Relaxed structures: MoP2

In MoP2, one P atom in 24 (5-fold site) was replaced by N or F. All runs used one cell of 36 atoms, in which the atoms and the lattice relaxed.

N substituting for P (5-fold site) in MoP2 (Cmc21), 1 in 24, relaxed in r2SCAN:
36
Lattice="-4.7258 -5.5553 -4.9815 4.7258 5.5524 -4.9782 4.7258 -5.5553 -4.9815" pbc="T T T"
P 3.146 -6.352 -13.041
Mo 4.777 -4.604 -12.468
P 4.696 -2.237 -11.469
P 1.575 -2.243 -11.429
P 3.174 -4.795 -10.567
Mo 1.575 -6.601 -9.955
Mo 6.301 -1.056 -9.973
Mo 0.015 -1.038 -9.905
Mo 3.135 -1.038 -9.905
P 1.575 -8.894 -8.977
P -0.032 -3.329 -8.981
P 3.182 -3.329 -8.981
P 6.301 -3.324 -8.96
P 0.02 -6.318 -8.059
P 3.13 -6.318 -8.059
P 4.73 -0.796 -8.059
N 1.575 -0.695 -8.035
Mo -1.58 -4.539 -7.457
Mo 1.575 -4.472 -7.499
Mo 4.73 -4.539 -7.457
Mo 3.1 0.951 -7.486
Mo 6.301 1.027 -7.461
P 1.575 -1.938 -6.737
P -1.569 -2.249 -6.472
P 4.72 -2.249 -6.472
P 3.18 3.319 -6.487
P -3.151 -4.802 -5.557
P 0.013 -4.786 -5.58
P 3.138 -4.786 -5.58
P 4.703 0.76 -5.585
P 1.575 0.759 -5.536
Mo 0.008 -1.033 -4.988
Mo 3.142 -1.033 -4.988
P -0.001 -3.337 -3.995
P 3.151 -3.337 -3.995
P 1.575 -0.798 -3.079

N substituting for P (5-fold site) in MoP2 (Cmc21), 1 in 24, relaxed in PBEsol:
36
Lattice="-4.6677 -5.524 -4.9311 4.6677 5.5267 -4.9341 4.6677 -5.524 -4.9311" pbc="T T T"
P 3.101 -6.324 -12.909
Mo 4.719 -4.576 -12.356
P 1.556 -2.252 -11.313
P 4.634 -2.254 -11.35
P 3.135 -4.754 -10.463
Mo 1.556 -6.558 -9.862
Mo 6.224 -1.046 -9.885
Mo 0.026 -1.021 -9.807
Mo 3.086 -1.021 -9.807
P 1.556 -8.805 -8.876
P -0.034 -3.278 -8.883
P 3.146 -3.278 -8.883
P 6.224 -3.277 -8.868
P 0.02 -6.292 -7.974
P 3.092 -6.292 -7.974
P 4.679 -0.8 -7.978
N 1.556 -0.69 -7.998
Mo -1.563 -4.516 -7.39
Mo 4.674 -4.516 -7.39
Mo 1.556 -4.445 -7.427
Mo 3.06 0.948 -7.425
Mo 6.224 1.025 -7.396
P 1.556 -1.945 -6.684
P -1.552 -2.265 -6.399
P 4.664 -2.265 -6.399
P 3.146 3.27 -6.419
P -3.112 -4.754 -5.505
P 0.012 -4.75 -5.522
P 3.1 -4.75 -5.522
P 1.556 0.766 -5.49
P 4.644 0.77 -5.532
Mo 0.007 -1.026 -4.948
Mo 3.105 -1.026 -4.948
P -0.004 -3.289 -3.945
P 3.116 -3.289 -3.945
P 1.556 -0.806 -3.053

F substituting for P (5-fold site) in MoP2 (Cmc21), 1 in 24, relaxed in r2SCAN:
36
Lattice="-4.7408 -5.5964 -5.0149 4.7408 5.5926 -5.0107 4.7408 -5.5964 -5.0149" pbc="T T T"
P 3.214 -6.342 -13.143
Mo 4.74 -4.481 -12.494
P 4.724 -2.219 -11.559
P 1.58 -2.264 -11.535
P 3.169 -4.811 -10.648
Mo 1.58 -6.619 -10.022
Mo 3.19 -1.07 -10.026
Mo 6.321 -1.025 -10.017
P 1.58 -8.93 -9.018
P -0.054 -3.38 -9.045
P 3.215 -3.38 -9.045
P 6.321 -3.368 -9.039
F 1.58 -1.106 -8.538
P 0.005 -6.344 -8.126
P 3.155 -6.344 -8.126
P 4.687 -0.746 -8.128
Mo -1.585 -4.558 -7.501
Mo 4.745 -4.558 -7.501
Mo 1.58 -4.489 -7.503
Mo 6.321 1.049 -7.513
Mo 3.161 1.116 -7.479
P -1.585 -2.216 -6.534
P 4.746 -2.216 -6.534
P 3.177 3.377 -6.544
P 1.58 -2.355 -6.311
P 1.58 0.782 -5.665
P -3.161 -4.815 -5.566
P -0.016 -4.832 -5.587
P 3.177 -4.832 -5.587
P 4.732 0.785 -5.633
Mo 0.013 -1.044 -5.002
Mo 3.147 -1.044 -5.002
Mo 4.711 4.527 -5.011
P -0.001 -3.339 -4.008
P 3.161 -3.339 -4.008
P 1.58 -0.779 -3.076

F substituting for P (5-fold site) in MoP2 (Cmc21), 1 in 24, relaxed in PBEsol:
36
Lattice="-4.6803 -5.5742 -4.9608 4.6803 5.5688 -4.9548 4.6803 -5.5742 -4.9608" pbc="T T T"
P 3.168 -6.33 -12.995
Mo 4.68 -4.473 -12.382
P 1.56 -2.286 -11.408
P 4.659 -2.247 -11.422
P 3.131 -4.787 -10.535
Mo 1.56 -6.59 -9.918
Mo 3.127 -1.063 -9.913
Mo 6.24 -1.024 -9.916
P 1.56 -8.848 -8.913
P -0.055 -3.34 -8.944
P 3.175 -3.34 -8.944
P 6.24 -3.326 -8.94
F 1.56 -1.097 -8.388
P 0.001 -6.331 -8.035
P 3.119 -6.331 -8.035
P 4.632 -0.756 -8.034
Mo -1.568 -4.54 -7.424
Mo 1.56 -4.481 -7.432
Mo 4.688 -4.54 -7.424
Mo 6.24 1.04 -7.441
Mo 3.121 1.102 -7.421
P -1.569 -2.242 -6.454
P 4.689 -2.242 -6.454
P 3.142 3.328 -6.461
P 1.56 -2.367 -6.257
P 1.56 0.788 -5.606
P 4.67 0.787 -5.574
P -3.12 -4.776 -5.498
P -0.017 -4.806 -5.526
P 3.137 -4.806 -5.526
Mo 0.012 -1.038 -4.958
Mo 3.108 -1.038 -4.958
Mo 4.673 4.511 -4.952
P 0.002 -3.296 -3.962
P 3.118 -3.296 -3.962
P 1.56 -0.783 -3.048
